Crystal record: PbV2P4O14 (P-1)

The starting structure is Materials Project mp-22285.

Method
VASP relaxed the atoms and the lattice in PBE+U, with PBE PAW potentials (O, P, V_pv, Pb_d), a 520 eV cutoff, Gaussian smearing of 0.05 eV, U = 3.25 eV on V d and 5×3×3 k-points along the computed cell's own vectors. r2SCAN was run once at that geometry, with no U, from the same starting spins. The spins are collinear and spin–orbit coupling is left out, so no moment has an orbital part. An atom's moment is the part within a sphere round it, so the atoms' moments needn't add up to the cell's. In a test, such moments on V to Ni lay typically 0.2 to 0.4 μB from measured ordered moments. In a test, a search of spin orders like the one below ended with antiparallel spins for three in four known antiferromagnets, and with parallel ones for seven in eight ferromagnets.

Computing times, on virtual CPUs of a shared Intel Xeon server
Method | k-points | Work | Runs | Total CPU time
PBE+U (VASP) | 5×3×3 | 1 cell of 21 atoms, relaxed | 3 | 95 min
r2SCAN (VASP) | 5×3×3 | 1 cell of 21 atoms, fixed geometry | 1 | 1.9 h
A total includes any relaxation, mostly from another method's geometry, and further runs for band edges, spin states, other properties or references, whose cells and meshes can differ.

The PBE+U formation energy is against the pure elements, each relaxed by the same method but with no U on V. It includes the fitted corrections of Wang et al. (2021) that the Materials Project uses: −0.687 eV for each O and −1.700 eV for each V. In a test on known compounds, such values lay typically 0.05 eV per atom from measured enthalpies, and over 0.18 in one case of ten. It doesn't show whether the crystal is stable against other compounds.

Structure
The crystal is triclinic (P-1). Its 21-atom cell in extended XYZ format, in Å:
21
Lattice="4.898 -0.0275 0.0085 1.9865 6.9188 0.0145 0.4156 -0.0486 8.0875" pbc="T T T"
O 5.347 3.823 6.873
O 1.953 3.02 1.238
O 4.329 5.23 4.981
O 2.971 1.612 3.129
O 2.563 3.089 5.683
O 4.738 3.753 2.427
O 5.169 2.352 4.826
O 1.151 0.627 1.689
O 6.149 6.215 6.421
O 6.132 5.41 1.152
O 1.168 1.433 6.959
O 3.416 1.141 0.623
O 3.884 5.702 7.487
O 2.131 4.491 3.285
P 1.16 2.65 6.072
P 6.14 4.193 2.039
P 4.89 5.316 6.43
P 2.41 1.526 1.68
V 3.65 3.421 4.055
V 0 0 0
Pb 0.208 -0.024 4.044

Spin moments in μB, in the same order of atoms:
PBE+U: 0.00 0.00 0.00 0.00 −0.01 −0.01 −0.01 0.00 0.00 0.00 0.00 0.00 0.00 −0.01 0.01 0.01 0.00 0.00 1.91 1.89 0.00
r2SCAN: 0.00 0.00 0.00 0.00 −0.01 −0.01 −0.01 −0.01 −0.01 0.00 0.00 −0.02 −0.02 −0.01 0.01 0.01 0.01 0.01 1.87 1.89 0.00

Results
Net spin moment of the 21-atom cell: PBE+U gives 4.00 μB, r2SCAN gives 4.00 μB
Formation energy: PBE+U gives −2.646 eV/atom
Volume: PBE+U gives 13.07 Å³ per atom

In PBE+U the state given has parallel spins, and a gap at the computed k-points. Its spins started with sizes of 3 μB on V. The crystal was first relaxed from a start with parallel spins, and one other pattern of signs was then tried at that geometry. The first state is the one given. The other had antiparallel spins that cancel, and lay within 1 meV per atom of V of it, above or below. So small a difference leaves the true order open. The relaxation kept the symmetry of the atoms and their starting spins. Any distortions of under 0.02 Å were then averaged out.